Relaxed structures from a DFT study of O on N's site in BN (P63/mmc)

They can include metastable forms and reference structures, such as a clean host or a free molecule. Learned potentials proposed many of the starting structures, and made any amorphous part.

A periodic cell (B48N47O, charge +1), relaxed in r2SCAN+rVV10:
96
Lattice="3.7508 -6.4965 6.5286 -7.5016 0 6.5286 -5.001 -8.662 0" pbc="T T T"
B -3.75 -9.386 1.639
B -5.001 -7.219 1.64
B -2.499 -7.218 1.637
N -2.501 -5.775 1.638
B -3.75 -5.052 1.638
B -1.25 -5.052 1.632
N -3.751 -3.609 1.635
N -1.25 -3.609 1.634
B -2.5 -2.887 1.634
B 0 -2.888 1.634
N -2.5 -1.444 1.637
N 0 -1.444 1.641
B -1.25 -0.724 1.64
N -6.251 -7.94 1.653
N -3.751 -7.94 1.652
N -5.001 -5.775 1.651
B -3.747 -12.27 4.895
N -5 -11.544 4.893
N -2.5 -11.544 4.896
B -7.507 -10.106 4.891
B -5 -10.111 4.892
B -2.493 -10.106 4.895
N -8.747 -9.381 4.892
N -6.243 -9.372 4.89
N -3.757 -9.371 4.893
N -1.251 -9.381 4.895
B -6.288 -7.959 4.889
B -3.714 -7.957 4.893
B -8.756 -7.942 4.893
B -1.243 -7.943 4.895
N -7.489 -7.215 4.892
O -4.999 -7.216 4.891
N -2.511 -7.214 4.894
N -0.002 -7.216 4.894
B -7.509 -5.768 4.893
B -2.492 -5.769 4.894
B 0.003 -5.773 4.895
B -5 -5.729 4.891
N -6.246 -5.062 4.891
N -3.753 -5.061 4.892
N -1.252 -5.05 4.894
N 1.25 -5.049 4.895
B -6.25 -3.601 4.893
B -3.752 -3.6 4.892
B -1.249 -3.606 4.893
N -4.999 -2.887 4.892
N -2.5 -2.885 4.891
B -5.002 -1.44 4.893
N -6.251 -7.94 8.14
N -3.751 -7.94 8.14
N -5.001 -5.775 8.141
B -3.752 -13.715 8.168
N -6.251 -12.271 8.159
N -3.751 -12.271 8.168
B -7.501 -11.55 8.158
B -5.002 -11.55 8.16
B -2.501 -11.549 8.165
N -10.002 -10.106 8.164
N -7.502 -10.106 8.156
N -5.001 -10.106 8.153
N -2.501 -10.106 8.16
B -8.752 -9.384 8.16
B -6.252 -9.385 8.153
B -3.751 -9.385 8.154
B -1.25 -9.384 8.16
N -8.752 -7.94 8.161
N -1.25 -7.94 8.158
B -7.502 -7.218 8.155
B -5.001 -7.218 8.152
B -2.498 -7.218 8.154
B 0.001 -7.218 8.163
N -7.502 -5.775 8.154
N -2.5 -5.775 8.153
N 0 -5.775 8.165
B -6.252 -5.052 8.155
B -3.749 -5.052 8.154
B -1.249 -5.052 8.16
N -6.251 -3.61 8.158
N -3.751 -3.61 8.156
B -5.001 -2.888 8.16
B -7.503 -14.434 11.424
N -8.752 -13.712 11.426
N -6.246 -13.716 11.425
B -8.748 -12.269 11.425
B -6.252 -12.272 11.425
N -7.498 -11.547 11.426
N -4.998 -11.549 11.424
B -7.497 -10.105 11.424
B -4.999 -10.102 11.423
N -6.248 -9.383 11.423
N -3.746 -9.385 11.421
B -6.249 -7.939 11.423
B -3.748 -7.938 11.422
N -4.999 -7.218 11.421
N -2.496 -7.216 11.423
B -5 -5.774 11.424

A periodic cell (B48N47O, charge -1), relaxed in r2SCAN+rVV10:
96
Lattice="3.7508 -6.4965 6.5286 -7.5016 0 6.5286 -5.001 -8.662 0" pbc="T T T"
B -3.748 -9.381 1.616
N -6.256 -7.945 1.591
N -3.745 -7.944 1.594
B -2.502 -7.222 1.615
N -5.001 -5.769 1.594
N -2.501 -5.776 1.622
B -3.754 -5.054 1.613
B -1.25 -5.056 1.633
N -3.751 -3.608 1.618
N -1.25 -3.61 1.63
B -2.501 -2.888 1.623
B 0.001 -2.887 1.634
N -2.502 -1.445 1.613
N 0 -1.444 1.62
B -1.251 -0.719 1.609
B -5 -7.218 1.671
O -5.008 -7.215 4.025
B -3.751 -12.272 4.888
N -4.997 -11.551 4.874
N -2.51 -11.533 4.898
B -7.477 -10.095 4.903
B -5.001 -10.102 4.876
B -2.533 -10.075 4.903
N -8.736 -9.384 4.914
N -6.226 -9.36 4.885
N -1.267 -9.374 4.911
N -3.782 -9.347 4.895
B -8.715 -7.937 4.903
B -6.138 -7.878 4.91
B -3.881 -7.864 4.934
B -1.293 -7.928 4.903
N -7.462 -7.211 4.888
N -2.547 -7.208 4.892
N -0.02 -7.216 4.9
B -4.999 -5.908 4.926
B -7.498 -5.778 4.878
B -2.503 -5.776 4.876
B 0 -5.773 4.886
N -6.239 -5.092 4.896
N -3.759 -5.088 4.888
N -1.246 -5.054 4.873
N 1.259 -5.057 4.891
B -6.238 -3.645 4.909
B -3.75 -3.638 4.905
B -1.244 -3.612 4.881
N -4.995 -2.902 4.918
N -2.493 -2.893 4.9
B -4.985 -1.455 4.914
B -3.747 -13.718 8.138
B -2.497 -11.55 8.143
B -5 -7.219 8.14
B 0 -7.218 8.15
N 0 -5.775 8.143
N -6.25 -12.272 8.167
N -3.751 -12.272 8.152
B -7.501 -11.55 8.172
B -4.999 -11.548 8.163
N -10 -10.108 8.157
N -7.501 -10.107 8.174
N -5.001 -10.106 8.172
N -2.5 -10.106 8.157
B -8.751 -9.384 8.162
B -6.25 -9.38 8.177
B -3.75 -9.38 8.173
B -1.251 -9.384 8.156
N -8.751 -7.942 8.156
N -6.254 -7.942 8.201
N -3.748 -7.942 8.206
N -1.25 -7.94 8.166
B -7.498 -7.221 8.172
B -2.503 -7.221 8.177
N -7.502 -5.775 8.171
N -5.001 -5.773 8.209
N -2.501 -5.775 8.175
B -6.248 -5.056 8.181
B -3.754 -5.056 8.183
B -1.251 -5.055 8.16
N -6.252 -3.61 8.175
N -3.75 -3.61 8.179
B -5 -2.889 8.17
B -7.486 -14.439 11.431
N -8.742 -13.715 11.422
N -6.233 -13.712 11.427
B -8.761 -12.265 11.427
B -6.254 -12.267 11.418
N -7.51 -11.543 11.423
N -5.005 -11.549 11.406
B -7.516 -10.097 11.43
B -5.007 -10.109 11.421
N -6.26 -9.379 11.428
N -3.746 -9.402 11.434
B -3.741 -7.953 11.433
B -6.263 -7.935 11.428
N -4.998 -7.228 11.433
N -2.489 -7.226 11.436
B -4.992 -5.781 11.426

A periodic cell (B48N47O, atomic moments summing to 0.4 μB), relaxed in r2SCAN+rVV10:
96
Lattice="3.7508 -6.4965 6.5286 -7.5016 0 6.5286 -5.001 -8.662 0" pbc="T T T"
B -3.749 -9.382 1.648
N -6.25 -7.939 1.633
B -4.999 -7.217 1.625
B -2.498 -7.216 1.645
N -5 -5.775 1.634
N -2.499 -5.774 1.644
B -3.748 -5.051 1.636
B -1.249 -5.05 1.644
N -3.75 -3.609 1.629
N -1.249 -3.608 1.644
B -2.498 -2.887 1.637
B 0.002 -2.885 1.648
N -2.499 -1.444 1.632
N 0.001 -1.442 1.647
B -1.248 -0.722 1.639
N -3.75 -7.938 1.65
B -3.755 -12.28 4.894
N -5.003 -11.56 4.887
N -2.506 -11.55 4.9
B -7.501 -10.112 4.876
B -5.002 -10.127 4.883
B -2.504 -10.111 4.897
N -8.746 -9.376 4.883
N -6.24 -9.379 4.877
N -3.763 -9.383 4.892
N -1.256 -9.384 4.899
B -6.283 -7.968 4.877
B -3.718 -7.971 4.885
B -8.751 -7.938 4.888
B -1.251 -7.944 4.896
N -7.488 -7.21 4.883
O -4.999 -7.199 4.871
N -2.513 -7.219 4.889
N -0.005 -7.222 4.9
B -7.508 -5.772 4.885
B -2.493 -5.781 4.88
B 0 -5.779 4.893
B -4.999 -5.739 4.872
N -6.246 -5.056 4.877
N -3.752 -5.059 4.872
N -1.252 -5.061 4.883
N 1.25 -5.06 4.898
B -6.247 -3.602 4.883
B -3.749 -3.606 4.874
B -1.248 -3.62 4.88
N -4.998 -2.883 4.88
N -2.497 -2.888 4.873
B -4.998 -1.439 4.886
B -3.751 -13.717 8.145
N -6.252 -12.275 8.131
N -3.751 -12.274 8.137
B -7.502 -11.551 8.138
B -5.002 -11.553 8.127
B -2.501 -11.55 8.141
N -7.502 -10.109 8.141
N -5.002 -10.109 8.123
N -2.501 -10.108 8.133
B -6.253 -9.387 8.132
B -3.751 -9.388 8.122
B -1.25 -9.386 8.143
N -6.252 -7.942 8.134
N -3.752 -7.943 8.117
N -1.25 -7.943 8.137
B -5.002 -7.22 8.143
B -2.5 -7.221 8.128
B 0.001 -7.221 8.146
N -5.002 -5.778 8.138
N -2.501 -5.778 8.129
N 0 -5.778 8.141
B -3.75 -5.053 8.14
B -1.25 -5.056 8.132
N -3.752 -3.612 8.146
N -10.002 -10.106 8.171
B -8.752 -9.384 8.159
N -8.752 -7.941 8.165
B -7.503 -7.217 8.156
N -7.501 -5.775 8.163
B -6.252 -5.051 8.161
N -6.251 -3.609 8.169
B -5.001 -2.886 8.164
B -7.5 -14.432 11.427
N -8.751 -13.712 11.432
N -6.246 -13.709 11.425
B -8.755 -12.269 11.43
B -6.253 -12.266 11.426
N -7.503 -11.546 11.429
N -5 -11.545 11.422
B -7.503 -10.103 11.429
B -5.001 -10.101 11.425
N -6.252 -9.382 11.43
N -3.747 -9.382 11.422
B -6.252 -7.939 11.432
B -3.748 -7.937 11.427
N -4.999 -7.219 11.432
N -2.497 -7.213 11.424
B -5.001 -5.776 11.43

A periodic cell (B48N47O, charge -1), relaxed in r2SCAN+rVV10:
96
Lattice="3.7508 -6.4965 6.5286 -7.5016 0 6.5286 -5.001 -8.662 0" pbc="T T T"
N -4.99 -5.741 1.509
B -3.753 -5.04 1.517
N -3.73 -3.584 1.46
N -2.494 -5.764 1.647
B -1.249 -5.046 1.639
B -2.485 -2.862 1.6
N -1.238 -3.594 1.65
N -2.481 -1.419 1.7
B -2.517 -7.212 1.817
B 0.006 -2.86 1.754
B -3.752 -9.323 1.941
N 0.007 -1.423 1.916
B -1.236 -0.661 1.906
N -6.257 -7.901 2.094
N -3.736 -7.896 2.11
B -5.001 -6.994 2.432
B -5.028 -5.932 4.061
N -6.272 -5.112 4.471
N -3.796 -5.108 4.486
B -6.274 -3.672 4.63
B -3.8 -3.671 4.656
N -5.036 -2.913 4.653
B -7.502 -5.787 4.757
B -2.571 -5.787 4.781
N -2.551 -2.925 4.844
B -5.034 -1.474 4.808
B -7.551 -10.145 4.933
N -8.786 -9.404 4.906
B -8.772 -7.955 4.937
N -0.042 -7.228 4.926
B -0.044 -5.784 4.933
N -1.301 -5.074 4.883
B -1.297 -3.633 4.896
B -3.785 -12.289 4.967
N -5.042 -11.574 4.977
N -2.534 -11.562 4.957
B -5.042 -10.139 5.038
B -2.531 -10.123 4.987
N -1.288 -9.39 4.953
B -1.299 -7.947 4.953
N -7.508 -7.235 4.959
N -2.565 -7.232 4.971
N 1.216 -5.069 4.95
N -6.295 -9.422 5.058
N -3.792 -9.41 5.06
B -6.293 -7.99 5.077
B -3.789 -7.982 5.079
O -5.042 -7.329 5.241
B -2.476 -11.547 8.037
N -2.496 -10.093 7.979
B -1.238 -9.378 8.012
B -4.986 -11.559 8.145
N -4.996 -10.11 8.119
B -3.743 -9.387 8.073
N -3.748 -7.941 8.108
N -1.24 -7.933 8.081
B -4.999 -7.22 8.149
B -2.492 -7.22 8.107
N -2.497 -5.776 8.136
N -6.248 -12.275 8.164
N -3.741 -12.268 8.163
B -7.499 -11.554 8.179
N -7.501 -10.11 8.197
B -6.248 -9.393 8.163
N -8.752 -7.939 8.242
N -6.25 -7.946 8.164
B -7.504 -7.219 8.189
B 0.014 -7.211 8.174
N -7.497 -5.774 8.187
N -4.999 -5.777 8.175
N 0.009 -5.771 8.203
B -3.748 -5.054 8.159
B -1.24 -5.057 8.158
B -6.249 -5.048 8.188
N -6.249 -3.602 8.236
N -3.752 -3.608 8.181
B -5.003 -2.873 8.238
B -3.723 -13.714 8.325
N -10.007 -10.09 8.307
B -8.754 -9.381 8.252
N -3.77 -9.412 11.31
B -7.527 -14.449 11.442
N -6.272 -13.726 11.447
B -6.27 -12.279 11.439
N -7.525 -11.556 11.449
N -5.016 -11.564 11.381
B -7.531 -10.112 11.45
B -5.025 -10.119 11.362
N -6.28 -9.391 11.411
B -3.775 -7.965 11.381
B -6.285 -7.947 11.435
N -5.029 -7.233 11.432
N -2.528 -7.234 11.388
N -8.778 -13.724 11.45
B -8.778 -12.281 11.482
B -5.028 -5.786 11.466

A periodic cell (B48N47O, atomic moments summing to 0.5 μB), relaxed in r2SCAN+rVV10:
96
Lattice="3.7508 -6.4965 6.5286 -7.5016 0 6.5286 -5.001 -8.662 0" pbc="T T T"
N -4.996 -5.756 1.479
B -4.996 -7.192 1.637
B -2.497 -7.205 1.649
N -2.498 -5.763 1.616
B -3.75 -5.04 1.566
B -1.248 -5.042 1.639
N -3.744 -3.595 1.598
N -1.244 -3.598 1.649
B -2.494 -2.875 1.642
B -3.744 -9.368 1.675
N -6.244 -7.926 1.681
N -3.748 -7.925 1.671
B 0.005 -2.874 1.662
N -2.495 -1.431 1.67
N 0.006 -1.43 1.683
B -1.244 -0.707 1.68
B -5.033 -5.786 4.534
B -3.784 -12.296 4.926
N -5.035 -11.572 4.94
N -2.534 -11.573 4.916
B -2.53 -10.135 4.93
N -8.781 -9.406 4.935
N -1.288 -9.406 4.918
B -8.78 -7.965 4.929
B -1.291 -7.964 4.922
N -7.515 -7.241 4.937
N -2.554 -7.241 4.928
N -0.042 -7.243 4.922
B -7.524 -5.782 4.916
B -2.544 -5.782 4.921
B -0.037 -5.798 4.932
N -6.283 -5.085 4.864
N -3.785 -5.086 4.872
N -1.284 -5.076 4.943
N 1.215 -5.076 4.924
B -6.283 -3.648 4.91
B -3.788 -3.649 4.919
B -1.287 -3.634 4.941
N -5.034 -2.911 4.902
N -2.535 -2.913 4.944
B -5.035 -1.473 4.918
B -7.542 -10.138 4.952
B -5.036 -10.139 4.962
N -6.28 -9.407 4.98
N -3.79 -9.406 4.963
B -6.304 -7.986 4.988
B -3.765 -7.986 4.976
O -5.035 -7.284 5.038
N -3.744 -12.258 8.148
B -2.49 -11.537 8.098
N -2.496 -10.093 8.123
B -1.244 -9.373 8.144
B -3.743 -13.701 8.185
N -6.245 -12.258 8.185
B -7.495 -11.537 8.186
B -4.993 -11.538 8.172
N -9.997 -10.093 8.198
N -7.497 -10.093 8.188
N -4.995 -10.093 8.168
B -8.747 -9.37 8.193
B -6.245 -9.372 8.182
B -3.743 -9.371 8.16
N -8.746 -7.926 8.191
N -6.245 -7.927 8.171
N -3.744 -7.926 8.164
N -1.243 -7.929 8.171
B -7.496 -7.204 8.182
B -4.994 -7.202 8.176
B -2.491 -7.205 8.175
B 0.007 -7.204 8.19
N -7.497 -5.762 8.18
N -4.996 -5.761 8.172
N -2.495 -5.763 8.18
N 0.006 -5.761 8.194
B -6.246 -5.039 8.171
B -3.745 -5.039 8.17
B -1.244 -5.04 8.185
N -6.247 -3.596 8.184
N -3.745 -3.596 8.182
B -4.996 -2.875 8.186
B -7.531 -14.462 11.444
N -8.784 -13.741 11.438
N -6.277 -13.738 11.445
B -8.783 -12.298 11.443
B -6.282 -12.293 11.446
N -7.535 -11.572 11.436
B -7.534 -10.13 11.441
B -5.032 -10.128 11.449
N -6.286 -9.407 11.442
B -6.288 -7.964 11.448
N -5.036 -7.242 11.45
B -5.035 -5.799 11.446
N -5.033 -11.573 11.456
N -3.782 -9.41 11.456
B -3.784 -7.968 11.452
N -2.533 -7.243 11.45

A periodic cell (B100N99O, charge +1), relaxed in r2SCAN+rVV10:
200
Lattice="12.5026 0 0 6.2513 10.8276 0 0 0 13.0573" pbc="T T T"
N 3.75 0.722 1.639
N 6.251 0.722 1.634
N 8.752 0.722 1.639
B 2.503 1.444 1.638
B 5.002 1.444 1.631
B 7.5 1.444 1.631
B 9.999 1.444 1.638
B 12.502 1.443 1.64
N 2.501 2.887 1.643
N 5.001 2.887 1.635
N 7.501 2.887 1.635
N 10.002 2.887 1.643
B 3.753 3.61 1.632
B 6.251 3.609 1.631
B 8.749 3.61 1.632
B 11.25 3.611 1.637
B 13.755 3.611 1.637
N 3.75 5.053 1.635
N 6.251 5.053 1.634
N 8.752 5.053 1.635
N 11.252 5.053 1.638
N 13.753 5.053 1.638
B 5.001 5.774 1.63
B 7.501 5.774 1.63
B 10.001 5.775 1.631
B 12.502 5.776 1.632
B 15.004 5.775 1.631
N 5.001 7.218 1.635
N 7.502 7.218 1.635
N 10.002 7.218 1.634
N 12.502 7.218 1.634
N 15.003 7.218 1.633
B 6.251 7.938 1.632
B 8.752 7.939 1.631
B 11.252 7.94 1.63
B 13.752 7.94 1.63
B 16.253 7.939 1.631
N 6.251 9.383 1.643
N 8.752 9.384 1.639
N 11.252 9.384 1.634
N 13.753 9.384 1.634
N 16.253 9.384 1.638
B 7.502 10.103 1.638
B 10.003 10.105 1.632
B 12.502 10.105 1.63
B 15.002 10.105 1.632
B 17.503 10.103 1.638
N 1.25 0.722 1.657
N 11.252 0.722 1.657
N 12.502 2.887 1.657
B 1.291 0.701 4.897
B 3.757 0.72 4.898
B 6.252 0.722 4.898
B 8.747 0.72 4.897
B 11.213 0.701 4.896
N 2.488 1.449 4.898
N 4.997 1.444 4.898
N 7.507 1.444 4.898
N 10.016 1.45 4.897
O 12.503 1.446 4.896
B 2.511 2.895 4.897
B 5.004 2.889 4.898
B 7.499 2.888 4.898
B 9.992 2.896 4.897
B 12.504 2.937 4.896
N 3.75 3.611 4.898
N 6.252 3.611 4.898
N 8.754 3.61 4.898
N 11.256 3.598 4.896
N 13.75 3.599 4.897
B 3.751 5.058 4.898
B 6.252 5.055 4.898
B 8.753 5.058 4.898
B 11.254 5.062 4.897
B 13.752 5.062 4.897
N 5.001 5.777 4.898
N 7.503 5.777 4.898
N 10.007 5.774 4.898
N 12.503 5.773 4.897
N 15 5.774 4.897
B 4.999 7.219 4.897
B 7.505 7.219 4.898
B 10.004 7.221 4.898
B 12.504 7.223 4.897
B 15.003 7.221 4.897
N 6.252 7.944 4.898
N 8.752 7.947 4.898
N 11.253 7.942 4.898
N 13.754 7.942 4.897
N 16.255 7.947 4.897
B 6.252 9.374 4.897
B 8.759 9.384 4.898
B 11.255 9.385 4.898
B 13.752 9.385 4.897
B 16.248 9.384 4.896
N 7.492 10.118 4.897
N 9.999 10.11 4.898
N 12.503 10.108 4.898
N 15.007 10.11 4.897
N 17.514 10.117 4.896
N 1.25 0.722 8.135
N 11.252 0.722 8.135
N 2.501 2.887 8.148
N 10.002 2.887 8.148
N 12.502 2.887 8.135
N 6.251 9.383 8.148
N 3.75 0.722 8.151
N 6.251 0.722 8.156
N 8.752 0.722 8.151
B 2.503 1.444 8.153
B 5.002 1.444 8.159
B 7.5 1.444 8.159
B 9.999 1.444 8.154
B 12.502 1.443 8.152
N 5.001 2.887 8.155
N 7.501 2.887 8.155
B 3.753 3.61 8.158
B 6.251 3.609 8.16
B 8.75 3.61 8.158
B 11.25 3.611 8.153
B 13.755 3.611 8.153
N 3.75 5.053 8.155
N 6.251 5.053 8.156
N 8.752 5.053 8.155
N 11.252 5.053 8.151
N 13.753 5.053 8.151
B 5.001 5.774 8.16
B 7.501 5.774 8.16
B 10.001 5.775 8.159
B 12.502 5.776 8.158
B 15.004 5.775 8.159
N 5.001 7.218 8.155
N 7.502 7.218 8.155
N 10.002 7.218 8.155
N 12.502 7.218 8.155
N 15.003 7.218 8.155
B 6.251 7.938 8.158
B 8.752 7.939 8.159
B 11.252 7.94 8.159
B 13.752 7.94 8.159
B 16.253 7.939 8.159
N 8.752 9.384 8.151
N 11.252 9.384 8.155
N 13.753 9.384 8.155
N 16.253 9.384 8.151
B 7.502 10.103 8.153
B 10.003 10.105 8.158
B 12.502 10.105 8.159
B 15.002 10.105 8.158
B 17.503 10.103 8.153
B 1.251 0.722 11.427
B 3.751 0.722 11.427
B 6.251 0.722 11.427
B 8.751 0.722 11.427
B 11.252 0.722 11.427
N 2.5 1.444 11.427
N 5.001 1.444 11.427
N 7.501 1.444 11.427
N 10.002 1.444 11.427
N 12.502 1.443 11.427
B 2.501 2.888 11.427
B 5.001 2.887 11.427
B 7.501 2.887 11.427
B 10.002 2.888 11.427
B 12.502 2.888 11.427
N 3.751 3.609 11.427
N 6.251 3.609 11.427
N 8.752 3.609 11.427
N 11.252 3.609 11.427
N 13.753 3.609 11.427
B 3.751 5.053 11.427
B 6.251 5.053 11.427
B 8.752 5.053 11.427
B 11.252 5.054 11.427
B 13.753 5.054 11.427
N 5.001 5.774 11.427
N 7.501 5.774 11.427
N 10.002 5.775 11.427
N 12.502 5.774 11.426
N 15.003 5.775 11.427
B 5.001 7.218 11.427
B 7.502 7.218 11.427
B 10.002 7.218 11.427
B 12.503 7.219 11.426
B 15.003 7.218 11.426
N 6.251 7.94 11.427
N 8.752 7.94 11.427
N 11.252 7.94 11.426
N 13.753 7.94 11.426
N 16.253 7.94 11.426
B 6.251 9.383 11.427
B 8.752 9.383 11.427
B 11.253 9.384 11.427
B 13.752 9.384 11.426
B 16.253 9.383 11.427
N 7.501 10.106 11.427
N 10.002 10.106 11.427
N 12.502 10.106 11.427
N 15.003 10.106 11.427
N 17.503 10.106 11.427

A periodic cell (B100N99O, charge -1), relaxed in r2SCAN+rVV10:
200
Lattice="12.5026 0 0 6.2513 10.8276 0 0 0 13.0573" pbc="T T T"
N 11.258 5.079 1.401
N 13.774 5.077 1.407
B 12.516 5.788 1.43
N 12.515 2.925 1.483
B 11.278 3.623 1.468
B 13.752 3.622 1.477
B 10.012 5.792 1.507
B 15.02 5.79 1.513
N 12.516 7.234 1.509
N 6.264 0.727 1.617
B 5.008 1.448 1.633
B 7.52 1.447 1.622
N 2.51 2.9 1.613
N 5.014 2.894 1.619
N 7.515 2.893 1.61
N 10.017 2.9 1.594
B 3.755 3.613 1.592
B 6.265 3.614 1.615
B 8.773 3.614 1.579
N 3.768 5.064 1.562
N 6.265 5.062 1.624
N 8.762 5.066 1.554
B 5.015 5.79 1.623
B 7.514 5.79 1.621
N 10.007 7.239 1.575
N 15.025 7.237 1.569
B 11.263 7.951 1.57
B 13.769 7.95 1.565
N 11.263 9.393 1.627
N 13.769 9.392 1.615
B 12.516 10.111 1.618
N 3.759 0.733 1.691
N 8.768 0.732 1.669
N 5.019 7.237 1.681
N 7.511 7.238 1.686
B 8.757 7.97 1.676
B 16.275 7.968 1.663
N 16.277 9.412 1.738
B 10.009 10.119 1.698
B 15.023 10.118 1.678
B 2.49 1.454 1.798
B 10.035 1.454 1.778
B 6.264 7.978 1.763
N 8.755 9.413 1.76
N 6.264 9.415 1.919
B 7.507 10.176 1.935
B 17.522 10.175 1.921
N 1.272 0.774 2.099
N 11.251 0.773 2.083
B 12.507 1.673 2.413
B 12.482 2.75 4.023
N 11.234 3.554 4.44
N 13.718 3.557 4.455
B 11.236 4.994 4.596
B 13.712 4.995 4.608
N 12.474 5.751 4.613
B 10.008 2.878 4.733
B 2.439 2.88 4.751
N 8.739 3.594 4.837
B 3.71 5.038 4.834
B 8.734 5.037 4.817
N 9.988 5.745 4.765
N 14.959 5.747 4.782
B 9.983 7.19 4.833
B 12.473 7.191 4.752
B 14.963 7.192 4.843
N 11.226 7.926 4.828
N 13.719 7.927 4.831
B 3.705 0.718 4.949
B 6.221 0.719 4.907
B 8.739 0.718 4.938
N 4.963 1.438 4.919
N 7.48 1.437 4.911
B 4.962 2.884 4.902
B 7.483 2.883 4.892
N 3.707 3.596 4.856
N 6.223 3.601 4.907
B 6.222 5.044 4.893
N 4.967 5.762 4.894
N 7.478 5.76 4.884
B 4.967 7.203 4.928
B 7.477 7.201 4.924
N 8.731 7.919 4.922
N 16.216 7.921 4.927
B 11.223 9.373 4.89
B 13.722 9.373 4.888
N 12.472 10.1 4.896
N 14.975 10.098 4.949
N 2.44 1.434 4.97
N 10.004 1.433 4.954
N 6.222 7.92 4.981
B 6.222 9.356 5.045
B 8.73 9.362 4.978
B 16.216 9.363 4.971
N 9.97 10.097 4.956
B 1.219 0.683 5.084
B 11.225 0.683 5.077
N 7.474 10.078 5.075
N 17.472 10.079 5.071
O 12.473 1.339 5.247
N 2.509 2.892 8.136
N 5.009 2.891 8.144
N 7.51 2.891 8.149
N 10.01 2.892 8.144
N 12.511 2.892 8.146
B 3.758 3.613 8.136
B 6.259 3.613 8.146
B 8.76 3.613 8.138
B 11.262 3.613 8.129
B 13.76 3.613 8.126
N 3.759 5.057 8.136
N 6.259 5.057 8.148
N 8.76 5.057 8.133
N 11.261 5.057 8.11
N 13.761 5.057 8.111
B 5.009 5.778 8.149
B 7.51 5.778 8.146
B 10.011 5.778 8.121
B 12.511 5.777 8.108
B 15.01 5.778 8.126
N 10.011 7.222 8.131
N 12.511 7.222 8.118
N 15.01 7.222 8.139
B 11.261 7.943 8.13
B 13.76 7.944 8.136
N 11.261 9.387 8.146
N 1.259 0.726 8.169
N 3.759 0.726 8.155
N 6.259 0.726 8.156
N 8.759 0.726 8.17
N 11.26 0.726 8.179
B 2.509 1.449 8.152
B 5.009 1.448 8.151
B 7.509 1.448 8.158
B 10.009 1.449 8.165
B 12.51 1.45 8.166
N 5.008 7.222 8.165
N 7.51 7.222 8.158
B 6.259 7.943 8.174
B 8.761 7.944 8.153
B 16.26 7.944 8.163
N 6.259 9.388 8.189
N 8.76 9.388 8.167
N 13.761 9.388 8.153
N 16.26 9.388 8.181
B 7.51 10.11 8.177
B 10.011 10.11 8.157
B 12.511 10.11 8.151
B 15.01 10.11 8.169
B 17.511 10.11 8.188
B 3.733 0.717 11.444
B 6.236 0.717 11.432
B 8.738 0.718 11.445
N 2.485 1.439 11.44
N 4.985 1.439 11.429
N 7.486 1.439 11.431
N 9.987 1.439 11.441
N 12.487 1.438 11.432
B 2.484 2.882 11.418
B 4.985 2.882 11.423
B 7.487 2.883 11.424
B 9.988 2.882 11.421
B 12.488 2.881 11.424
N 3.736 3.604 11.407
N 6.236 3.604 11.417
N 8.736 3.605 11.409
N 11.236 3.604 11.391
N 13.738 3.604 11.388
B 3.735 5.048 11.405
B 6.236 5.048 11.421
B 8.736 5.048 11.406
B 11.237 5.046 11.38
B 13.738 5.046 11.379
N 4.986 5.77 11.416
N 7.485 5.77 11.417
N 9.986 5.77 11.382
N 12.487 5.769 11.36
N 14.989 5.77 11.38
B 4.985 7.214 11.438
B 7.486 7.214 11.438
B 9.986 7.213 11.404
B 12.487 7.212 11.383
B 14.988 7.213 11.403
N 8.736 7.935 11.431
N 11.237 7.935 11.394
N 13.738 7.935 11.394
N 16.238 7.935 11.431
B 11.236 9.379 11.422
B 13.738 9.379 11.422
N 9.986 10.1 11.439
N 12.487 10.101 11.421
N 14.988 10.101 11.441
B 1.233 0.718 11.459
B 11.239 0.718 11.46
N 6.235 7.935 11.453
B 6.236 9.38 11.472
B 8.735 9.38 11.453
B 16.239 9.38 11.454
N 7.486 10.1 11.469
N 17.488 10.1 11.47
